Relaxed structures: Na3Ba3PBi2

Films of Na3Ba3PBi2 with (10-10) faces were cut to different thicknesses. Each has the bulk's composition, and bare surfaces. Indices refer to the conventional cell of the ordered crystal (P-62m). The in-plane lattice was held at the bulk's, and all atoms relaxed.

Na3Ba3PBi2 (P-62m), relaxed in PBEsol:
{"group": "P-62m", "cell": {"a": 8.349, "c": 4.968}, "sites": [["Ba", "3g", 0, 0.6093, 0.5], ["Bi", "2c", "1/3", "2/3", 0], ["Na", "3f", 0, 0.2314, 0], ["P", "1b", 0, 0, 0.5]]}

Na3Ba3PBi2 (P-62m), relaxed in r2SCAN:
{"group": "P-62m", "cell": {"a": 8.46, "c": 5.022}, "sites": [["Ba", "3g", 0, 0.6092, 0.5], ["Bi", "2c", "1/3", "2/3", 0], ["Na", "3f", 0, 0.2313, 0], ["P", "1b", 0, 0, 0.5]]}

The (10-10) surface of Na3Ba3PBi2 (P-62m), 7.2 Å film, relaxed in HSE06:
9
Lattice="8.4475 0 0 0 5.0145 0 0 0 18.6503" pbc="T T F"
Ba 2.289 2.507 6.501
Bi 0.105 0 6.907
Na 5.361 0 7.72
Na 2.294 0 9.325
P 4.182 2.507 9.325
Ba 7.58 2.507 9.325
Na 5.361 0 10.93
Bi 0.105 0 11.743
Ba 2.289 2.507 12.15

The (10-10) surface of Na3Ba3PBi2 (P-62m), 7.2 Å film, relaxed in PBEsol:
9
Lattice="8.3492 0 0 0 4.9681 0 0 0 18.6503" pbc="T T F"
Ba 2.286 2.484 6.538
Bi 0.108 0 6.94
Na 5.283 0 7.707
Na 2.276 0 9.325
P 4.111 2.484 9.325
Ba 7.482 2.484 9.325
Na 5.283 0 10.944
Bi 0.108 0 11.71
Ba 2.286 2.484 12.112

The (10-10) surface of Na3Ba3PBi2 (P-62m), 7.2 Å film, relaxed in r2SCAN:
9
Lattice="8.4597 0 0 0 5.0221 0 0 0 18.6503" pbc="T T F"
Ba 2.291 2.511 6.483
Bi 0.106 0 6.915
Na 5.369 0 7.708
Na 2.309 0 9.325
P 4.183 2.511 9.325
Ba 7.585 2.511 9.325
Na 5.369 0 10.942
Bi 0.106 0 11.735
Ba 2.291 2.511 12.168

The (10-10) surface of Na3Ba3PBi2 (P-62m), 14.5 Å film, relaxed in HSE06:
18
Lattice="8.4475 0 0 0 5.0145 0 0 0 25.8812" pbc="T T F"
Ba 2.298 2.507 6.459
Bi 0.105 0 6.914
Na 5.332 0 7.703
P 4.2 2.507 9.157
Na 2.287 0 9.289
Ba 7.542 2.507 9.255
Na 5.229 0 10.996
Bi 8.442 0 11.762
Ba 2.58 2.507 12.101
Ba 6.804 2.507 13.78
Bi 4.218 0 14.119
Na 1.005 0 14.885
Na 6.511 0 16.592
Ba 3.318 2.507 16.626
P 8.424 2.507 16.724
Na 1.108 0 18.178
Bi 4.329 0 18.967
Ba 6.521 2.507 19.422

The (10-10) surface of Na3Ba3PBi2 (P-62m), 14.5 Å film, relaxed in PBEsol:
18
Lattice="8.3492 0 0 0 4.9681 0 0 0 25.8812" pbc="T T F"
Ba 2.293 2.484 6.54
Bi 0.11 0 6.986
Na 5.263 0 7.72
P 4.146 2.484 9.216
Na 2.263 0 9.347
Ba 7.449 2.484 9.304
Na 5.161 0 11.008
Bi 8.343 0 11.771
Ba 2.544 2.484 12.122
Ba 6.719 2.484 13.759
Bi 4.169 0 14.11
Na 0.987 0 14.874
Na 6.437 0 16.535
Ba 3.274 2.484 16.577
P 8.32 2.484 16.665
Na 1.089 0 18.161
Bi 4.284 0 18.896
Ba 6.468 2.484 19.341

The (10-10) surface of Na3Ba3PBi2 (P-62m), 14.5 Å film, relaxed in r2SCAN:
18
Lattice="8.4597 0 0 0 5.0221 0 0 0 25.8812" pbc="T T F"
Ba 2.3 2.511 6.433
Bi 0.107 0 6.912
Na 5.343 0 7.689
P 4.203 2.511 9.161
Na 2.294 0 9.285
Ba 7.553 2.511 9.253
Na 5.235 0 10.997
Bi 8.453 0 11.757
Ba 2.579 2.511 12.106
Ba 6.809 2.511 13.775
Bi 4.224 0 14.124
Na 1.005 0 14.884
Na 6.524 0 16.597
Ba 3.323 2.511 16.628
P 8.433 2.511 16.72
Na 1.113 0 18.193
Bi 4.337 0 18.97
Ba 6.53 2.511 19.448

The (10-10) surface of Na3Ba3PBi2 (P-62m), 21.7 Å film, relaxed in HSE06:
27
Lattice="8.4475 0 0 0 5.0145 0 0 0 33.1122" pbc="T T F"
Ba 2.304 2.507 6.419
Bi 0.109 0 6.863
Na 5.332 0 7.673
P 4.199 2.507 9.134
Ba 7.546 2.507 9.206
Na 2.284 0 9.25
Na 5.226 0 10.962
Bi -0.001 0 11.705
Ba 2.564 2.507 12.08
Ba 6.81 2.507 13.713
Bi 4.216 0 14.111
Na 0.974 0 14.869
Na 6.499 0 16.556
P 0.004 2.507 16.556
Ba 3.293 2.507 16.556
Na 0.974 0 18.243
Bi 4.216 0 19.001
Ba 6.81 2.507 19.399
Ba 2.564 2.507 21.032
Bi -0.001 0 21.407
Na 5.226 0 22.15
Na 2.284 0 23.862
Ba 7.546 2.507 23.907
P 4.199 2.507 23.978
Na 5.332 0 25.439
Bi 0.109 0 26.249
Ba 2.304 2.507 26.693

The (10-10) surface of Na3Ba3PBi2 (P-62m), 21.7 Å film, relaxed in PBEsol:
27
Lattice="8.3492 0 0 0 4.9681 0 0 0 33.1122" pbc="T T F"
Ba 2.299 2.484 6.543
Bi 0.114 0 6.979
Na 5.265 0 7.733
P 4.144 2.484 9.234
Na 2.26 0 9.35
Ba 7.453 2.484 9.298
Na 5.16 0 11.02
Bi 8.348 0 11.759
Ba 2.531 2.484 12.142
Ba 6.726 2.484 13.742
Bi 4.166 0 14.141
Na 0.963 0 14.888
Na 6.419 0 16.556
P 0.003 2.484 16.556
Ba 3.259 2.484 16.556
Na 0.963 0 18.224
Bi 4.166 0 18.971
Ba 6.726 2.484 19.371
Ba 2.531 2.484 20.97
Bi 8.348 0 21.353
Na 5.16 0 22.093
Na 2.26 0 23.762
Ba 7.453 2.484 23.814
P 4.144 2.484 23.878
Na 5.265 0 25.379
Bi 0.114 0 26.133
Ba 2.299 2.484 26.569

The (10-10) surface of Na3Ba3PBi2 (P-62m), 21.7 Å film, relaxed in r2SCAN:
27
Lattice="8.4597 0 0 0 5.0221 0 0 0 33.1122" pbc="T T F"
Ba 2.306 2.511 6.389
Bi 0.111 0 6.857
Na 5.344 0 7.654
P 4.203 2.511 9.133
Na 2.291 0 9.242
Ba 7.556 2.511 9.199
Na 5.232 0 10.957
Bi 8.458 0 11.696
Ba 2.565 2.511 12.08
Ba 6.816 2.511 13.704
Bi 4.222 0 14.109
Na 0.977 0 14.864
Na 6.505 0 16.556
P 0.004 2.511 16.556
Ba 3.304 2.511 16.556
Na 0.977 0 18.248
Bi 4.222 0 19.004
Ba 6.816 2.511 19.408
Ba 2.565 2.511 21.032
Bi 8.458 0 21.416
Na 5.232 0 22.155
Na 2.291 0 23.87
Ba 7.556 2.511 23.913
P 4.203 2.511 23.979
Na 5.344 0 25.458
Bi 0.111 0 26.255
Ba 2.306 2.511 26.723
